Relaxed structures: GaN

In GaN, one Ga atom in 16 was replaced by Ag, Te or Au. All runs used one cell of 32 atoms, in which the atoms and the lattice relaxed.

GaN (Fm-3m), relaxed in GAM (VASP):
{"group": "Fm-3m", "cell": {"a": 4.308}, "sites": [["Ga", "4a", 0, 0, 0], ["N", "4b", 0, 0, 0.5]]}

Ag substituting for Ga in GaN (Fm-3m), 1 in 16, spin-polarized, relaxed in r2SCAN (our DFT code):
{"group": "Im-3m", "cell": {"a": 8.491}, "sites": [["Ag", "2a", 0, 0, 0], ["Ga", "6b", 0, 0, 0.5], ["Ga", "24h", 0, 0.2508, 0.2508], ["N", "8c", 0.25, 0.25, 0.25], ["N", "12d", 0, 0.25, 0.5], ["N", "12e", 0, 0, 0.2627]]}

Ag substituting for Ga in GaN (Fm-3m), 1 in 16, spin-polarized, relaxed in PBEsol (our DFT code):
{"group": "Im-3m", "cell": {"a": 8.496}, "sites": [["Ag", "2a", 0, 0, 0], ["Ga", "6b", 0, 0, 0.5], ["Ga", "24h", 0, 0.2507, 0.2507], ["N", "8c", 0.25, 0.25, 0.25], ["N", "12d", 0, 0.25, 0.5], ["N", "12e", 0, 0, 0.2619]]}

Ag substituting for Ga in GaN (Fm-3m), 1 in 16, spin-polarized, relaxed in GAM (VASP):
{"group": "Im-3m", "cell": {"a": 8.688}, "sites": [["Ag", "2a", 0, 0, 0], ["Ga", "6b", 0, 0, 0.5], ["Ga", "24h", 0, 0.2505, 0.2505], ["N", "8c", 0.25, 0.25, 0.25], ["N", "12d", 0, 0.25, 0.5], ["N", "12e", 0, 0, 0.2655]]}

Te substituting for Ga in GaN (Fm-3m), 1 in 16, relaxed in r2SCAN (our DFT code):
{"group": "Im-3m", "cell": {"a": 8.58}, "sites": [["Ga", "6b", 0, 0, 0.5], ["Ga", "24h", 0, 0.2546, 0.2546], ["N", "8c", 0.25, 0.25, 0.25], ["N", "12d", 0, 0.25, 0.5], ["N", "12e", 0, 0, 0.2597], ["Te", "2a", 0, 0, 0]]}

Te substituting for Ga in GaN (Fm-3m), 1 in 16, relaxed in PBEsol (our DFT code):
{"group": "Im-3m", "cell": {"a": 8.58}, "sites": [["Ga", "6b", 0, 0, 0.5], ["Ga", "24h", 0, 0.2545, 0.2545], ["N", "8c", 0.25, 0.25, 0.25], ["N", "12d", 0, 0.25, 0.5], ["N", "12e", 0, 0, 0.2593], ["Te", "2a", 0, 0, 0]]}

Te substituting for Ga in GaN (Fm-3m), 1 in 16, relaxed in GAM (VASP):
{"group": "Im-3m", "cell": {"a": 8.76}, "sites": [["Ga", "6b", 0, 0, 0.5], ["Ga", "24h", 0, 0.2542, 0.2542], ["N", "8c", 0.25, 0.25, 0.25], ["N", "12d", 0, 0.25, 0.5], ["N", "12e", 0, 0, 0.2567], ["Te", "2a", 0, 0, 0]]}

Au substituting for Ga in GaN (Fm-3m), 1 in 16, relaxed in r2SCAN (our DFT code):
{"group": "I4/mmm", "cell": {"a": 8.404, "c": 8.764}, "sites": [["Au", "2b", 0, 0, 0.5], ["Ga", "2a", 0, 0, 0], ["Ga", "4c", 0, 0.5, 0], ["Ga", "8h", 0.2495, 0.2495, 0], ["Ga", "16n", 0, 0.2501, 0.2454], ["N", "4d", 0, 0.5, 0.25], ["N", "4e", 0, 0, 0.2144], ["N", "8f", 0.25, 0.25, 0.25], ["N", "8i", 0, 0.2629, 0], ["N", "8j", 0, 0.2476, 0.5]]}

Au substituting for Ga in GaN (Fm-3m), 1 in 16, relaxed in PBEsol (our DFT code):
{"group": "I4/mmm", "cell": {"a": 8.419, "c": 8.738}, "sites": [["Au", "2b", 0, 0, 0.5], ["Ga", "2a", 0, 0, 0], ["Ga", "4c", 0, 0.5, 0], ["Ga", "8h", 0.249, 0.249, 0], ["Ga", "16n", 0, 0.2501, 0.2464], ["N", "4d", 0, 0.5, 0.25], ["N", "4e", 0, 0, 0.2156], ["N", "8f", 0.25, 0.25, 0.25], ["N", "8i", 0, 0.263, 0], ["N", "8j", 0, 0.2464, 0.5]]}

Au substituting for Ga in GaN (Fm-3m), 1 in 16, relaxed in GAM (VASP):
{"group": "I4/mmm", "cell": {"a": 8.582, "c": 8.984}, "sites": [["Au", "2b", 0, 0, 0.5], ["Ga", "2a", 0, 0, 0], ["Ga", "4c", 0, 0.5, 0], ["Ga", "8h", 0.2493, 0.2493, 0.5], ["Ga", "16n", 0, 0.2502, 0.2446], ["N", "4d", 0, 0.5, 0.25], ["N", "4e", 0, 0, 0.2107], ["N", "8f", 0.25, 0.25, 0.25], ["N", "8i", 0, 0.2657, 0], ["N", "8j", 0, 0.2453, 0.5]]}
